Relaxed structures: MoGeSi

Films of MoGeSi with (100) faces were cut to different thicknesses. Each has the bulk's composition, and bare surfaces. The in-plane lattice was held at the bulk's, and all atoms relaxed.

The (100) surface of MoGeSi (I4mm), 9.8 Å film, relaxed in PBE (GPAW):
18
Lattice="8.0832 0 0 0 3.2774 0 0 0 21.1954" pbc="T T F"
Ge 1.44 1.639 6.429
Si 6.644 1.639 6.596
Mo 4.04 1.639 6.694
Si 2.705 0 8.09
Mo 8.064 0 8.132
Ge 5.38 0 8.169
Ge 1.353 1.639 9.745
Mo 4.015 1.639 9.818
Si 6.776 1.639 9.761
Si 2.734 0 11.435
Mo 8.056 0 11.377
Ge 5.395 0 11.45
Ge 1.338 1.639 13.026
Mo 4.022 1.639 13.064
Si 6.746 1.639 13.106
Mo 8.082 0 14.501
Si 2.603 0 14.599
Ge 5.481 0 14.767
